Relaxed structures: NiPt

Films of NiPt with (110) faces were cut to different thicknesses. Each has the bulk's composition, and bare surfaces. Indices refer to the conventional cell of the ordered crystal (P4/mmm). On the cubic axes of the simpler crystal in which Ni and Pt aren't told apart, (110) is of the type {100}. The in-plane lattice was held at the bulk's, and all atoms relaxed.

NiPt (P4/mmm), spin-polarized, relaxed in vdW-DF-cx (SIESTA):
{"group": "P4/mmm", "cell": {"a": 2.687, "c": 3.593}, "sites": [["Ni", "1a", 0, 0, 0], ["Pt", "1d", 0.5, 0.5, 0.5]]}

The (110) surface of NiPt (P4/mmm), 5.7 Å film, spin-polarized, relaxed in PBEsol (Quantum ESPRESSO):
6
Lattice="3.5702 0 0 0 3.7897 0 0 0 16.7933" pbc="T T F"
Pt 1.785 0 6.535
Ni 0 1.895 6.583
Ni 0 0 8.397
Pt 1.785 1.895 8.397
Ni 0 1.895 10.21
Pt 1.785 0 10.258

The (110) surface of NiPt (P4/mmm), 5.7 Å film, spin-polarized, relaxed in vdW-DF-cx (SIESTA):
6
Lattice="3.5929 0 0 0 3.8006 0 0 0 16.7933" pbc="T T F"
Pt 1.796 0 6.523
Ni 0 1.9 6.587
Ni 0 0 8.397
Pt 1.796 1.9 8.397
Ni 0 1.9 10.206
Pt 1.796 0 10.27

The (110) surface of NiPt (P4/mmm), 9.5 Å film, spin-polarized, relaxed in PBEsol (Quantum ESPRESSO):
10
Lattice="3.5702 0 0 0 3.7897 0 0 0 20.5866" pbc="T T F"
Pt 1.785 0 6.524
Ni 0 1.895 6.595
Ni 0 0 8.374
Pt 1.785 1.895 8.407
Pt 1.785 0 10.293
Ni 0 1.895 10.293
Ni 0 0 12.213
Pt 1.785 1.895 12.179
Ni 0 1.895 13.991
Pt 1.785 0 14.062

The (110) surface of NiPt (P4/mmm), 9.5 Å film, spin-polarized, relaxed in vdW-DF-cx (SIESTA):
10
Lattice="3.5929 0 0 0 3.8006 0 0 0 20.5866" pbc="T T F"
Pt 1.796 0 6.508
Ni 0 1.9 6.594
Ni 0 0 8.376
Pt 1.796 1.9 8.403
Pt 1.796 0 10.293
Ni 0 1.9 10.293
Ni 0 0 12.21
Pt 1.796 1.9 12.184
Ni 0 1.9 13.993
Pt 1.796 0 14.079

The (110) surface of NiPt (P4/mmm), 13.3 Å film, spin-polarized, relaxed in PBEsol (Quantum ESPRESSO):
14
Lattice="3.5702 0 0 0 3.7897 0 0 0 24.3799" pbc="T T F"
Pt 1.785 0 6.519
Ni 0 1.895 6.598
Ni 0 0 8.373
Pt 1.785 1.895 8.403
Pt 1.785 0 10.288
Ni 0 1.895 10.295
Ni 0 0 12.19
Pt 1.785 1.895 12.19
Pt 1.785 0 14.092
Ni 0 1.895 14.085
Ni 0 0 16.007
Pt 1.785 1.895 15.977
Ni 0 1.895 17.782
Pt 1.785 0 17.861

The (110) surface of NiPt (P4/mmm), 13.3 Å film, spin-polarized, relaxed in vdW-DF-cx (SIESTA):
14
Lattice="3.5929 0 0 0 3.8006 0 0 0 24.3799" pbc="T T F"
Pt 1.796 0 6.503
Ni 0 1.9 6.593
Ni 0 0 8.377
Pt 1.796 1.9 8.397
Pt 1.796 0 10.286
Ni 0 1.9 10.292
Ni 0 0 12.19
Pt 1.796 1.9 12.19
Pt 1.796 0 14.094
Ni 0 1.9 14.088
Ni 0 0 16.002
Pt 1.796 1.9 15.983
Ni 0 1.9 17.787
Pt 1.796 0 17.877

The (110) surface of NiPt (P4/mmm), 17.1 Å film, spin-polarized, relaxed in PBEsol (Quantum ESPRESSO):
18
Lattice="3.5702 0 0 0 3.7897 0 0 0 28.1731" pbc="T T F"
Pt 1.785 0 6.523
Ni 0 1.895 6.6
Ni 0 0 8.377
Pt 1.785 1.895 8.404
Pt 1.785 0 10.288
Ni 0 1.895 10.299
Ni 0 0 12.193
Pt 1.785 1.895 12.187
Pt 1.785 0 14.087
Ni 0 1.895 14.087
Ni 0 0 15.98
Pt 1.785 1.895 15.987
Pt 1.785 0 17.885
Ni 0 1.895 17.874
Ni 0 0 19.796
Pt 1.785 1.895 19.769
Pt 1.785 0 21.65
Ni 0 1.895 21.573

The (110) surface of NiPt (P4/mmm), 17.1 Å film, spin-polarized, relaxed in vdW-DF-cx (SIESTA):
18
Lattice="3.5929 0 0 0 3.8006 0 0 0 28.1731" pbc="T T F"
Pt 1.796 0 6.504
Ni 0 1.9 6.592
Ni 0 0 8.375
Pt 1.796 1.9 8.396
Pt 1.796 0 10.283
Ni 0 1.9 10.293
Ni 0 0 12.189
Pt 1.796 1.9 12.185
Pt 1.796 0 14.087
Ni 0 1.9 14.087
Ni 0 0 15.984
Pt 1.796 1.9 15.988
Pt 1.796 0 17.89
Ni 0 1.9 17.881
Ni 0 0 19.798
Pt 1.796 1.9 19.777
Ni 0 1.9 21.581
Pt 1.796 0 21.669
